AgAu7O4 (P2/m)

AgAu7O4 was derived from AgCu7O4 (P2/m; itself made from Cu2O by substitution) by replacing Cu by Au.

We optimised the atoms and lattice with plane-wave PBEsol in VASP, keeping the symmetry. We then ran mBJ (VASP) on the result.

Computing times, on virtual CPUs of a shared server
Method | k-points | One run
PBEsol (VASP) | 5×4×3 | 2.5 min on 2 CPUs
mBJ (VASP) | 5×4×3 | 11 min on 6 CPUs
One run is the wall time to compute the 12-atom cell from scratch, at fixed geometry with those k-points, plus any analysis of its bands, orbitals and charges, which differs between methods.

Property | Method and value
Band gap (eV) | PBEsol gives 0.47, mBJ gives 0.96
Formation energy (eV/atom) | PBEsol gives 0.073
Volume per atom (Å³) | PBEsol gives 17.06
Harmonic-mean hole mass (m_e) | PBEsol gives 0.28

In PBEsol the gap is indirect; the valence edge is mainly Au d and O p. Local-orbital WC in the program SIESTA has no result, as it relaxes the crystal to another structure. The machine-learned potential MACE-MPA-0 has no result, as it relaxes the crystal to another structure.

In PBEsol it is unstable against its elements.

The crystal is monoclinic (P2/m). Its primitive cell in fractional coordinates:
a, b, c = 4.762, 6.068, 7.318 Å; α, β, γ = 90°, 104.5°, 90°
O 0.2862 0 0.222
O 0.7138 0 0.778
O 0.258 0.5 0.7285
O 0.742 0.5 0.2715
Au 0.014 0.2524 0.2452
Au 0.014 0.7476 0.2452
Au 0.5 0 0
Au 0.5 0 0.5
Au 0.986 0.7476 0.7548
Au 0.986 0.2524 0.7548
Au 0.5 0.5 0
Ag 0.5 0.5 0.5